Relaxed structures: Co2Pt3Ni4

In Co2Pt3Ni4, a fraction x of the Co atoms was replaced by Fe. Every composition used one cell of 9 atoms with 2 of these sites, and the atoms and the lattice relaxed.

Co2Pt3Ni4 (C2/m), spin-polarized, relaxed in HSE12:
{"group": "C2/m", "cell": {"a": 11.273, "b": 3.731, "c": 6.062, "beta": 108.6}, "sites": [["Co", "4i", 0.1649, 0.5, 0.0032], ["Ni", "4i", 0.0584, 0.5, 0.3393], ["Ni", "4i", 0.2231, 0, 0.341], ["Pt", "2a", 0, 0, 0], ["Pt", "4i", 0.1156, 0, 0.6699]]}

Co2Pt3Ni4 (C2/m), spin-polarized, relaxed in HSE06:
{"group": "C2/m", "cell": {"a": 11.181, "b": 3.609, "c": 6.185, "beta": 108.27}, "sites": [["Co", "4i", 0.1662, 0.5, 0.0018], ["Ni", "4i", 0.0595, 0.5, 0.3369], ["Ni", "4i", 0.2213, 0, 0.3408], ["Pt", "2a", 0, 0, 0], ["Pt", "4i", 0.1153, 0, 0.6675]]}

FeCoPt3Ni4 (Cm), spin-polarized, relaxed in PBEsol:
{"group": "Cm", "cell": {"a": 11.006, "b": 3.591, "c": 5.847, "beta": 108.26}, "sites": [["Co", "2a", 0.1713, 0.5, 0.0041], ["Fe", "2a", 0.3295, 0, 0.9961], ["Ni", "2a", 0.0601, 0.5, 0.3312], ["Ni", "2a", 0.2194, 0, 0.3278], ["Ni", "2a", 0.2796, 0.5, 0.6704], ["Ni", "2a", 0.441, 0, 0.6697], ["Pt", "2a", 0.1165, 0, 0.6657], ["Pt", "2a", 0.3829, 0.5, 0.3352], ["Pt", "2a", 0.4997, 0.5, 0.9999]]}

FeCoPt3Ni4 (Cm), spin-polarized, relaxed in HSE12:
{"group": "Cm", "cell": {"a": 11.411, "b": 3.679, "c": 6.035, "beta": 108.95}, "sites": [["Co", "2a", 0.1644, 0.5, 0.0035], ["Fe", "2a", 0.3358, 0, 0.0043], ["Ni", "2a", 0.0567, 0.5, 0.3363], ["Ni", "2a", 0.2199, 0, 0.3351], ["Ni", "2a", 0.2799, 0.5, 0.6613], ["Ni", "2a", 0.4439, 0, 0.6628], ["Pt", "2a", 0.1182, 0, 0.6705], ["Pt", "2a", 0.3846, 0.5, 0.3299], ["Pt", "2a", 0.4964, 0.5, 0.9962]]}

FeCoPt3Ni4 (Cm), spin-polarized, relaxed in HSE06:
{"group": "Cm", "cell": {"a": 11.181, "b": 3.629, "c": 6.127, "beta": 108.43}, "sites": [["Co", "2a", 0.165, 0.5, 0.0007], ["Fe", "2a", 0.3345, 0, 0.9965], ["Ni", "2a", 0.0594, 0.5, 0.3376], ["Ni", "2a", 0.2205, 0, 0.3394], ["Ni", "2a", 0.2804, 0.5, 0.6609], ["Ni", "2a", 0.4411, 0, 0.664], ["Pt", "2a", 0.1164, 0, 0.6702], ["Pt", "2a", 0.3843, 0.5, 0.33], ["Pt", "2a", 0.4986, 0.5, 0.0008]]}

Fe2Pt3Ni4 (C2/m), spin-polarized, relaxed in PBEsol:
{"group": "C2/m", "cell": {"a": 11.088, "b": 3.617, "c": 5.828, "beta": 108.66}, "sites": [["Fe", "4i", 0.1668, 0.5, 0.0063], ["Ni", "4i", 0.0589, 0.5, 0.3318], ["Ni", "4i", 0.2201, 0, 0.3297], ["Pt", "2a", 0, 0, 0], ["Pt", "4i", 0.1175, 0, 0.6671]]}

Fe2Pt3Ni4 (C2/m), spin-polarized, relaxed in HSE06:
{"group": "C2/m", "cell": {"a": 11.393, "b": 3.825, "c": 5.809, "beta": 110.4}, "sites": [["Fe", "4i", 0.1588, 0.5, 0.0045], ["Ni", "4i", 0.0541, 0.5, 0.3374], ["Ni", "4i", 0.2242, 0, 0.3387], ["Pt", "2a", 0, 0, 0], ["Pt", "4i", 0.1191, 0, 0.6734]]}
